Relaxed structures: Co2HfSi2

The amount of Ir in Co2HfSi2 was varied, by putting it in place of one Hf atom in cells of 45 and 25 atoms. In each cell the atoms and the lattice relaxed.

Co2HfSi2 (I4/mmm), relaxed in HISS:
{"group": "I4/mmm", "cell": {"a": 3.688, "c": 9.397}, "sites": [["Co", "4d", 0, 0.5, 0.25], ["Hf", "2a", 0, 0, 0], ["Si", "4e", 0, 0, 0.3758]]}

Ir substituting for Hf in Co2HfSi2 (I4/mmm), 11.1% Ir, relaxed in r2SCAN:
{"group": "Imm2", "cell": {"a": 9.557, "b": 11.059, "c": 11.15}, "sites": [["Co", "4c", 0.2412, 0, 0.664], ["Co", "4c", 0.2487, 0, 0.3281], ["Co", "4c", 0.2488, 0.5, 0.4977], ["Co", "8e", 0.2484, 0.3345, 0.9974], ["Co", "8e", 0.2495, 0.333, 0.6645], ["Co", "8e", 0.2499, 0.1676, 0.8316], ["Hf", "2b", 0, 0.5, 0.3383], ["Hf", "2b", 0, 0.5, 0.6631], ["Hf", "4d", 0, 0.1657, 0.6653], ["Hf", "4d", 0, 0.1671, 0.9975], ["Hf", "4d", 0, 0.1699, 0.3273], ["Ir", "2b", 0, 0.5, 0.067], ["Si", "4c", 0.1208, 0, 0.4941], ["Si", "4c", 0.1217, 0, 0.8326], ["Si", "4c", 0.1218, 0, 0.1632], ["Si", "8e", 0.1219, 0.3358, 0.8318], ["Si", "8e", 0.1221, 0.3312, 0.4986], ["Si", "8e", 0.1241, 0.3344, 0.1656]]}

Ir substituting for Hf in Co2HfSi2 (I4/mmm), 11.1% Ir, relaxed in PBEsol:
{"group": "Imm2", "cell": {"a": 9.543, "b": 11.018, "c": 11.104}, "sites": [["Co", "4c", 0.2419, 0, 0.6642], ["Co", "4c", 0.2487, 0.5, 0.498], ["Co", "4c", 0.2489, 0, 0.3288], ["Co", "8e", 0.2483, 0.3346, 0.9976], ["Co", "8e", 0.2496, 0.3328, 0.6648], ["Co", "8e", 0.2499, 0.1675, 0.8318], ["Hf", "2b", 0, 0.5, 0.3368], ["Hf", "2b", 0, 0.5, 0.6633], ["Hf", "4d", 0, 0.1663, 0.6658], ["Hf", "4d", 0, 0.1674, 0.998], ["Hf", "4d", 0, 0.1701, 0.3274], ["Ir", "2b", 0, 0.5, 0.0581], ["Si", "4c", 0.1204, 0, 0.4946], ["Si", "4c", 0.1214, 0, 0.8328], ["Si", "4c", 0.1215, 0, 0.1636], ["Si", "8e", 0.1215, 0.3358, 0.8322], ["Si", "8e", 0.1217, 0.3312, 0.4986], ["Si", "8e", 0.1234, 0.335, 0.1653]]}

Ir substituting for Hf in Co2HfSi2 (I4/mmm), 11.1% Ir, relaxed in HSE06:
{"group": "Imm2", "cell": {"a": 9.494, "b": 11.052, "c": 11.128}, "sites": [["Co", "4c", 0.242, 0, 0.6636], ["Co", "4c", 0.2488, 0.5, 0.4977], ["Co", "4c", 0.2491, 0, 0.3283], ["Co", "8e", 0.249, 0.3345, 0.9976], ["Co", "8e", 0.2497, 0.3331, 0.6646], ["Co", "8e", 0.2498, 0.3324, 0.3317], ["Hf", "2b", 0, 0.5, 0.3386], ["Hf", "2b", 0, 0.5, 0.663], ["Hf", "4d", 0, 0.1658, 0.6659], ["Hf", "4d", 0, 0.1667, 0.9973], ["Hf", "4d", 0, 0.1702, 0.327], ["Ir", "2b", 0, 0.5, 0.0658], ["Si", "4c", 0.1224, 0, 0.4938], ["Si", "4c", 0.1234, 0, 0.1632], ["Si", "4c", 0.1234, 0, 0.8323], ["Si", "8e", 0.1235, 0.3313, 0.4988], ["Si", "8e", 0.1236, 0.3359, 0.8322], ["Si", "8e", 0.1254, 0.3345, 0.1652]]}

Ir substituting for Hf in Co2HfSi2 (I4/mmm), 11.1% Ir, relaxed in HISS:
{"group": "Imm2", "cell": {"a": 9.401, "b": 11.027, "c": 11.098}, "sites": [["Co", "4c", 0.2422, 0, 0.6637], ["Co", "4c", 0.2487, 0.5, 0.4977], ["Co", "4c", 0.2491, 0, 0.3284], ["Co", "8e", 0.2495, 0.3343, 0.9977], ["Co", "8e", 0.2495, 0.3332, 0.6646], ["Co", "8e", 0.2498, 0.3325, 0.3316], ["Hf", "2b", 0, 0.5, 0.3381], ["Hf", "2b", 0, 0.5, 0.6627], ["Hf", "4d", 0, 0.1657, 0.6662], ["Hf", "4d", 0, 0.1666, 0.9973], ["Hf", "4d", 0, 0.1703, 0.3268], ["Ir", "2b", 0, 0.5, 0.066], ["Si", "4c", 0.1233, 0, 0.4938], ["Si", "4c", 0.1242, 0, 0.8324], ["Si", "4c", 0.1243, 0, 0.1632], ["Si", "8e", 0.1243, 0.3314, 0.4987], ["Si", "8e", 0.1246, 0.3359, 0.8324], ["Si", "8e", 0.1262, 0.3345, 0.165]]}

Ir substituting for Hf in Co2HfSi2 (I4/mmm), 20% Ir, relaxed in r2SCAN:
25
Lattice="1.8685 -5.5103 -4.7927 -1.8685 5.5103 -4.7927 5.5884 1.831 4.7927" pbc="T T T"
Co -0.052 1.835 -7.187
Co 1.815 0 -7.095
Hf 1.828 -1.82 -4.779
Hf 1.79 1.869 -4.779
Si 3.681 -3.678 -3.597
Si 3.703 0.042 -3.612
Si -0.042 3.668 -3.587
Si 3.696 3.654 -3.605
Co 1.815 0 -2.462
Co 3.685 -1.821 -2.379
Co 5.541 -0.001 -2.379
Co -0.052 1.835 -2.37
Co 3.657 1.845 -2.355
Co 1.817 3.69 -2.385
Si 5.565 -1.856 -1.159
Si 1.827 -1.842 -1.178
Si 1.813 1.832 -1.168
Si 1.835 5.553 -1.152
Si 5.522 1.838 -1.145
Ir 0.73 -0.031 0.014
Hf 3.734 -0.01 0.014
Hf 3.645 3.656 0.014
Si 5.522 1.838 1.173
Co 5.541 -0.001 2.407
Co 3.657 1.845 2.383

Ir substituting for Hf in Co2HfSi2 (I4/mmm), 20% Ir, relaxed in PBEsol:
25
Lattice="1.858 -5.4848 -4.7841 -1.858 5.4848 -4.7841 5.559 1.8233 4.7841" pbc="T T T"
Co -0.046 1.826 -7.178
Co 1.811 0 -7.091
Hf 1.829 -1.814 -4.77
Hf 1.777 1.86 -4.77
Si 3.668 -3.667 -3.597
Si 3.687 0.04 -3.611
Si 3.68 3.643 -3.605
Si -0.041 3.657 -3.589
Co 3.671 -1.815 -2.376
Co 1.811 0 -2.449
Co 5.516 0.002 -2.382
Co -0.046 1.826 -2.362
Co 3.649 1.838 -2.358
Co 1.813 3.67 -2.38
Si 1.817 -1.828 -1.167
Si 5.538 -1.841 -1.151
Si 1.81 1.818 -1.159
Si 5.499 1.829 -1.138
Si 1.829 5.525 -1.145
Ir 0.62 -0.027 0.014
Hf 3.707 -0.015 0.014
Hf 3.631 3.642 0.014
Si 5.499 1.829 1.166
Co 5.516 0.002 2.41
Co 3.649 1.838 2.386

Ir substituting for Hf in Co2HfSi2 (I4/mmm), 20% Ir, relaxed in HSE06:
25
Lattice="1.8654 -5.5071 -4.7631 -1.8654 5.5071 -4.7631 5.5712 1.8273 4.7631" pbc="T T T"
Co 1.811 -0.001 -7.052
Co -0.054 1.839 -7.122
Hf 1.836 -1.803 -4.749
Hf 1.793 1.881 -4.749
Si 3.649 -3.685 -3.562
Si 3.703 0.057 -3.572
Si 3.695 3.632 -3.565
Si -0.045 3.674 -3.549
Co 3.678 -1.819 -2.369
Co 1.811 -0.001 -2.446
Co -0.054 1.839 -2.376
Co 1.812 3.688 -2.366
Co 5.53 -0.006 -2.345
Co 3.638 1.841 -2.317
Si 5.56 -1.875 -1.17
Si 1.82 -1.833 -1.186
Si 1.783 1.822 -1.173
Si 5.507 1.836 -1.154
Si 1.838 5.564 -1.163
Ir 0.713 -0.061 0.014
Hf 3.726 -0.014 0.014
Hf 3.626 3.648 0.014
Si 5.507 1.836 1.182
Co 3.638 1.841 2.346
Co 5.53 -0.006 2.373

Ir substituting for Hf in Co2HfSi2 (I4/mmm), 20% Ir, relaxed in HISS:
25
Lattice="1.8676 -5.4943 -4.7164 -1.8676 5.4943 -4.7164 5.5571 1.8161 4.7164" pbc="T T T"
Co 1.809 -0.002 -6.98
Co -0.059 1.836 -7.043
Hf 1.84 -1.792 -4.702
Hf 1.791 1.88 -4.702
Si 3.631 -3.688 -3.521
Si 3.698 0.062 -3.529
Si 3.682 3.62 -3.518
Si -0.038 3.665 -3.503
Co 3.674 -1.818 -2.356
Co 1.809 -0.002 -2.424
Co -0.059 1.836 -2.362
Co 5.522 -0.007 -2.327
Co 3.624 1.835 -2.283
Co 1.807 3.677 -2.333
Si 5.55 -1.874 -1.17
Si 1.83 -1.83 -1.186
Si 1.763 1.806 -1.167
Si 5.493 1.825 -1.151
Si 1.831 5.557 -1.159
Ir 0.71 -0.111 0.014
Hf 3.717 -0.015 0.014
Hf 3.607 3.631 0.014
Si 5.493 1.825 1.179
Co 3.624 1.835 2.31
Co 5.522 -0.007 2.355
